Relaxed structures: HfSiO4

In HfSiO4, every Si atom was replaced by Ti or Sn. Each began in the structure of HfSiO4, and the atoms and the lattice relaxed within its symmetry.

HfSiO4 (F-43m), relaxed in LDA (SIESTA):
{"group": "F-43m", "cell": {"a": 8.15}, "sites": [["Hf", "4b", 0, 0, 0.5], ["O", "16e", 0.1353, 0.1353, 0.6353], ["Si", "4d", 0.25, 0.25, 0.75]]}

HfTiO4 (F-43m), relaxed in LDA (SIESTA):
{"group": "F-43m", "cell": {"a": 8.578}, "sites": [["Hf", "4b", 0, 0, 0.5], ["O", "16e", 0.1292, 0.1292, 0.6292], ["Ti", "4d", 0.25, 0.25, 0.75]]}

HfSnO4 (F-43m), relaxed in LDA (SIESTA):
{"group": "F-43m", "cell": {"a": 8.865}, "sites": [["Hf", "4b", 0, 0, 0.5], ["O", "16e", 0.1244, 0.1244, 0.6244], ["Sn", "4d", 0.25, 0.25, 0.75]]}
